Computed properties of C7H5N3S6 (P-1)

C7H5N3S6 was modelled from C7H5N3O6 (P-1) by replacing O by S.

HSE06+D3: hybrid DFT (VASP), gave the structure
r2SCAN+D3(BJ): meta-GGA DFT (our DFT code), relaxed for itself

Computing times, on virtual CPUs of a shared AMD EPYC server
Method | k-points | One run
HSE06+D3 (VASP) | 2×2×2 | not given
r2SCAN+D3(BJ) (our DFT code) | 4×3×3 | 1.8 min on 2 CPUs
r2SCAN (our DFT code) | 4×3×3 | 51 s on 2 CPUs
TASK (VASP) | 4×3×3 | not given
M06-2X (VASP) | 2×2×2 | not given
One run is the wall time to compute the 42-atom cell from scratch, at fixed geometry with those k-points, plus any analysis of its bands, orbitals and charges, which differs between methods. Semilocal runs correct the energies, forces and stresses of HSE06+D3 (VASP) for a coarse k-mesh, and a single run's time leaves them out.

An atom moved by 1.5 Å as the cell relaxed, so its bonds may not be those that it was built with. A machine-learned potential finds that this structure, once disturbed, distorts and gains at least 25 meV per atom. The formation energy's elemental references include diamond-cubic C and the S8 molecule. HSE06+D3 (VASP): In tests on layered crystals, this functional mostly had a layer's own lattice within 1%, but put the layers 2 to 3% too far apart. The HSE06+D3 k-mesh is coarse, which can put its gap about 0.05 eV off.

Property | Method and value
Band gap (eV) | HSE06+D3 gives 1.28, r2SCAN+D3(BJ) gives 0.51
Formation energy (eV/atom) | r2SCAN+D3(BJ) gives 0.196
Volume per atom (Å³) | HSE06+D3 gives 14.21, r2SCAN+D3(BJ) gives 13.60
Harmonic-mean hole mass (m_e) | HSE06+D3 gives 1.63, r2SCAN+D3(BJ) gives 1.35

In HSE06+D3 the gap is nearly direct; the valence edge is mainly S p; the conduction edge is mainly S p and N p. M06-2X typically makes a semiconductor's gap 2.3 eV too wide. The hybrid M06-2X in the program VASP disagrees on the band gap, giving 3.71 eV. Local-orbital LDA in the program CP2K disagrees on the volume per atom, giving 12.43 Å³. The machine-learned potential MACE-MPA-0+D3(BJ) has no result, as it relaxes the crystal to another structure.

At 0 K, rVV10 in our DFT code finds no imaginary vibration at the zone centre. In r2SCAN+D3(BJ) it is unstable against its elements.

The crystal is triclinic, P-1 (No. 2), with a = 8.613 Å, b = 9.301 Å, c = 9.396 Å, α = 91.9°, β = 113.5°, γ = 116.6°. Its sites are H 2i (0.450, 0.195, 0.296), 2i (0.585, 0.177, 0.574), 2i (0.361, 0.143, 0.830), 2i (0.417, 0.669, 0.111), 2i (0.446, 0.857, 0.195); C 2i (0.403, 0.237, 0.634), 2i (0.259, 0.281, 0.575), 2i (0.179, 0.294, 0.416), 2i (0.246, 0.257, 0.312), 2i (0.395, 0.218, 0.374), 2i (0.471, 0.209, 0.530), 2i (0.479, 0.212, 0.799); N 2i (0.175, 0.298, 0.676), 2i (0.030, 0.337, 0.365), 2i (0.167, 0.251, 0.145); S 2i (0.693, 0.543, 0.169), 2i (0.047, 0.846, 0.376), 2i (0.094, 0.531, 0.447), 2i (0.855, 0.245, 0.173), 2i (0.034, 0.343, 0.070), 2i (0.136, 0.101, 0.016).